Relaxed structures: CaZrPt6

In CaZrPt6, one Zr atom in 4 was replaced by Sc or Ta. All runs used one cell of 32 atoms, in which the atoms and the lattice relaxed.

Sc substituting for Zr in CaZrPt6 (P4/mmm), 1 in 4, relaxed in PBE (VASP):
{"group": "I4/mmm", "cell": {"a": 8.136, "c": 16.263}, "sites": [["Ca", "4d", 0, 0.5, 0.25], ["Ca", "4e", 0, 0, 0.2497], ["Pt", "8f", 0.25, 0.25, 0.25], ["Pt", "8h", 0.2499, 0.2499, 0.5], ["Pt", "16n", 0, 0.2498, 0.1203], ["Pt", "16n", 0, 0.2501, 0.3794], ["Sc", "2a", 0, 0, 0], ["Zr", "2b", 0, 0, 0.5], ["Zr", "4c", 0, 0.5, 0]]}

Ta substituting for Zr in CaZrPt6 (P4/mmm), 1 in 4, relaxed in PBE (VASP):
{"group": "I4/mmm", "cell": {"a": 8.142, "c": 16.211}, "sites": [["Ca", "4d", 0, 0.5, 0.25], ["Ca", "4e", 0, 0, 0.2511], ["Pt", "8f", 0.25, 0.25, 0.25], ["Pt", "8h", 0.2475, 0.2475, 0], ["Pt", "16n", 0, 0.2464, 0.1192], ["Pt", "16n", 0, 0.2509, 0.3799], ["Ta", "2a", 0, 0, 0], ["Zr", "2b", 0, 0, 0.5], ["Zr", "4c", 0, 0.5, 0]]}
